Rb4TiPtF12 (P-3m1)

The starting structure is that of Cs2PtF6 (P-3m1), with Cs replaced by Rb and half of the Pt replaced by Ti in one ordered arrangement.

PBEsol: plane-wave DFT (GPAW), gave the structure
HSEsol: hybrid DFT (VASP), at the PBEsol geometry
PET-MAD-S 1.6: machine-learned potential, relaxed for itself

Computing times, on virtual CPUs of a shared server
Method | k-points | One run
PBEsol (GPAW) | 4×4×2 | 3.7 min on 2 CPUs
HSEsol (VASP) | 2×2×1 | not given
PET-MAD-S 1.6 | n/a | under 1 s on 1 CPU
One run is the wall time to compute the 18-atom cell from scratch, at fixed geometry with those k-points, plus any analysis of its bands, orbitals and charges, which differs between methods.

Spin-orbit coupling is left out of the properties listed below, though the crystal holds Pt.

The crystal is trigonal (P-3m1). Its primitive cell in POSCAR format:
Rb4TiPtF12
1.0
-2.9563 -5.1204 0
5.9125 0 0
0 0 9.559
F Ti Rb Pt
12 1 4 1
Direct
0.8476 0.1524 0.3903
0.8476 0.6951 0.3903
0.3049 0.1524 0.3903
0.1595 0.8405 0.1102
0.1595 0.319 0.1102
0.681 0.8405 0.1102
0.8405 0.1595 0.8898
0.8405 0.681 0.8898
0.319 0.1595 0.8898
0.1524 0.8476 0.6097
0.1524 0.3049 0.6097
0.6951 0.8476 0.6097
0 0 0.5
0.3333 0.6667 0.3548
0.6667 0.3333 0.1461
0.3333 0.6667 0.8539
0.6667 0.3333 0.6452
0 0 0

At 0 K, PET-MAD-S 1.6 finds no imaginary vibration in a supercell of 72 atoms.

Band gap (eV): PBEsol gives 2.73, HSEsol gives 4.93
Formation energy (eV/atom): PBEsol gives −2.714, PET-MAD-S 1.6 gives −2.992
Volume per atom (Å³): PBEsol gives 16.08, PET-MAD-S 1.6 gives 16.06
Bulk modulus (GPa): PET-MAD-S 1.6 gives 31
Harmonic-mean electron mass (m_e): PBEsol gives 3.480

In PBEsol the gap is direct; the valence edge is mainly Pt d and F p; the conduction edge is mainly Pt d and F p.